Relaxed structures: NbRu3

In NbRu3, one Nb atom in 8 was replaced by As, La or Lu. All runs used one cell of 32 atoms, in which the atoms and the lattice relaxed.

As substituting for Nb in NbRu3 (Pm-3m), 1 in 8, relaxed in r2SCAN:
{"group": "Pm-3m", "cell": {"a": 7.729}, "sites": [["As", "1a", 0, 0, 0], ["Nb", "1b", 0.5, 0.5, 0.5], ["Nb", "3c", 0, 0.5, 0.5], ["Nb", "3d", 0, 0, 0.5], ["Ru", "12i", 0, 0.2473, 0.2473], ["Ru", "12j", 0.25, 0.25, 0.5]]}

As substituting for Nb in NbRu3 (Pm-3m), 1 in 8, relaxed in PBEsol:
{"group": "Pm-3m", "cell": {"a": 7.689}, "sites": [["As", "1a", 0, 0, 0], ["Nb", "1b", 0.5, 0.5, 0.5], ["Nb", "3c", 0, 0.5, 0.5], ["Nb", "3d", 0, 0, 0.5], ["Ru", "12i", 0, 0.2477, 0.2477], ["Ru", "12j", 0.2498, 0.2498, 0.5]]}

As substituting for Nb in NbRu3 (Pm-3m), 1 in 8, relaxed in r2SCAN+SOC:
{"group": "Pm-3m", "cell": {"a": 7.73}, "sites": [["As", "1a", 0, 0, 0], ["Nb", "1b", 0.5, 0.5, 0.5], ["Nb", "3c", 0, 0.5, 0.5], ["Nb", "3d", 0, 0, 0.5], ["Ru", "12i", 0, 0.2473, 0.2473], ["Ru", "12j", 0.25, 0.25, 0.5]]}

As substituting for Nb in NbRu3 (Pm-3m), 1 in 8, relaxed in HSE06:
{"group": "Pm-3m", "cell": {"a": 7.68}, "sites": [["As", "1a", 0, 0, 0], ["Nb", "1b", 0.5, 0.5, 0.5], ["Nb", "3c", 0, 0.5, 0.5], ["Nb", "3d", 0, 0, 0.5], ["Ru", "12i", 0, 0.2468, 0.2468], ["Ru", "12j", 0.2502, 0.2502, 0.5]]}

La substituting for Nb in NbRu3 (Pm-3m), 1 in 8, relaxed in r2SCAN:
{"group": "Pm-3m", "cell": {"a": 7.802}, "sites": [["La", "1a", 0, 0, 0], ["Nb", "1b", 0.5, 0.5, 0.5], ["Nb", "3c", 0, 0.5, 0.5], ["Nb", "3d", 0, 0, 0.5], ["Ru", "12i", 0, 0.2613, 0.2613], ["Ru", "12j", 0.2499, 0.2499, 0.5]]}

La substituting for Nb in NbRu3 (Pm-3m), 1 in 8, relaxed in PBEsol:
{"group": "Pm-3m", "cell": {"a": 7.756}, "sites": [["La", "1a", 0, 0, 0], ["Nb", "1b", 0.5, 0.5, 0.5], ["Nb", "3c", 0, 0.5, 0.5], ["Nb", "3d", 0, 0, 0.5], ["Ru", "12i", 0, 0.2603, 0.2603], ["Ru", "12j", 0.2498, 0.2498, 0.5]]}

La substituting for Nb in NbRu3 (Pm-3m), 1 in 8, relaxed in r2SCAN+SOC:
{"group": "Pm-3m", "cell": {"a": 7.803}, "sites": [["La", "1a", 0, 0, 0], ["Nb", "1b", 0.5, 0.5, 0.5], ["Nb", "3c", 0, 0.5, 0.5], ["Nb", "3d", 0, 0, 0.5], ["Ru", "12i", 0, 0.2613, 0.2613], ["Ru", "12j", 0.2498, 0.2498, 0.5]]}

La substituting for Nb in NbRu3 (Pm-3m), 1 in 8, relaxed in HSE06:
{"group": "Pm-3m", "cell": {"a": 7.755}, "sites": [["La", "1a", 0, 0, 0], ["Nb", "1b", 0.5, 0.5, 0.5], ["Nb", "3c", 0, 0.5, 0.5], ["Nb", "3d", 0, 0, 0.5], ["Ru", "12i", 0, 0.2617, 0.2617], ["Ru", "12j", 0.2499, 0.2499, 0.5]]}

Lu substituting for Nb in NbRu3 (Pm-3m), 1 in 8, relaxed in r2SCAN:
{"group": "Pm-3m", "cell": {"a": 7.772}, "sites": [["Lu", "1a", 0, 0, 0], ["Nb", "1b", 0.5, 0.5, 0.5], ["Nb", "3c", 0, 0.5, 0.5], ["Nb", "3d", 0, 0, 0.5], ["Ru", "12i", 0, 0.257, 0.257], ["Ru", "12j", 0.2495, 0.2495, 0.5]]}

Lu substituting for Nb in NbRu3 (Pm-3m), 1 in 8, relaxed in PBEsol:
{"group": "Pm-3m", "cell": {"a": 7.73}, "sites": [["Lu", "1a", 0, 0, 0], ["Nb", "1b", 0.5, 0.5, 0.5], ["Nb", "3c", 0, 0.5, 0.5], ["Nb", "3d", 0, 0, 0.5], ["Ru", "12i", 0, 0.2567, 0.2567], ["Ru", "12j", 0.2494, 0.2494, 0.5]]}

Lu substituting for Nb in NbRu3 (Pm-3m), 1 in 8, relaxed in r2SCAN+SOC:
{"group": "Pm-3m", "cell": {"a": 7.772}, "sites": [["Lu", "1a", 0, 0, 0], ["Nb", "1b", 0.5, 0.5, 0.5], ["Nb", "3c", 0, 0.5, 0.5], ["Nb", "3d", 0, 0, 0.5], ["Ru", "12i", 0, 0.2569, 0.2569], ["Ru", "12j", 0.2494, 0.2494, 0.5]]}

Lu substituting for Nb in NbRu3 (Pm-3m), 1 in 8, relaxed in HSE06:
{"group": "Pm-3m", "cell": {"a": 7.727}, "sites": [["Lu", "1a", 0, 0, 0], ["Nb", "1b", 0.5, 0.5, 0.5], ["Nb", "3c", 0, 0.5, 0.5], ["Nb", "3d", 0, 0, 0.5], ["Ru", "12i", 0, 0.2576, 0.2576], ["Ru", "12j", 0.2495, 0.2495, 0.5]]}
